Orthorhombic AgSbS2 from first principles

AgSbS2 was built from AgSbO2 (Pma2; itself made from PbO by substitution) by replacing O by S.

How was it computed?
The geometry is from rev-vdW-DF2 (VASP, 520 eV cutoff) under symmetry constraints. Single-point runs followed with r2SCAN+rVV10 (VASP). Values from the machine-learned potential MACE-MPA-0+D3(BJ) follow a separate relaxation.

Computing times, on virtual CPUs of a shared AMD EPYC server
Method | k-points | One run
rev-vdW-DF2 (VASP) | 8×6×7 | 3.3 min on 2 CPUs
r2SCAN+rVV10 (VASP) | 8×6×7 | 6.8 min on 2 CPUs
TM (VASP) | 8×6×7 | 4.9 min on 2 CPUs
MACE-MPA-0+D3(BJ) | n/a | under 1 s on 1 CPU
One run is the wall time to compute the 8-atom cell from scratch, at fixed geometry with those k-points, plus any analysis of its bands, orbitals and charges, which differs between methods.

The cell's proportions changed by 30% as it relaxed. The formation energy's elemental references include the S8 molecule. Optical values are for the mean permittivity over polarisations, from direct transitions, broadened by 0.1 eV or more, and lack excitons, local fields and phonons. They have a k-mesh of their own (14×10×12), which can leave them a few per cent off.

What does the calculation predict?
Method | Formation energy (eV/atom) | Volume per atom (Å³) | Reflectance at 589 nm (%) | Refractive index at 589 nm
rev-vdW-DF2 | −0.251 | 21.81 | 56.0 | 2.77
MACE-MPA-0+D3(BJ) | −0.238 | 21.86 | n/a | n/a
r2SCAN+rVV10 | n/a | n/a | 54.0 | 3.12

It has no band gap in rev-vdW-DF2.

What has been measured?
A sample of this composition has been made, with a cell that fits Fm-3m (Razmara et al., 2011).

What is known of its stability?
At 0 K, MACE-MPA-0+D3(BJ) finds it unstable, with imaginary vibration at the zone centre (down to 30i cm⁻¹).

Where are the atoms?
The crystal is orthorhombic (Pma2). Its primitive cell in JSON:
{"lattice_angstrom": [[5.4888, 0.0, 0.0], [0.0, 5.5035, 0.0], [0.0, 0.0, 5.7766]], "species": ["S", "S", "S", "S", "Ag", "Ag", "Sb", "Sb"], "fractional": [[0.25, 0.7504, 0.201], [0.75, 0.7414, 0.7323], [0.25, 0.2586, 0.7323], [0.75, 0.2496, 0.201], [0.75, 0.7519, 0.2847], [0.25, 0.2481, 0.2847], [0.25, 0.7469, 0.782], [0.75, 0.2531, 0.782]]}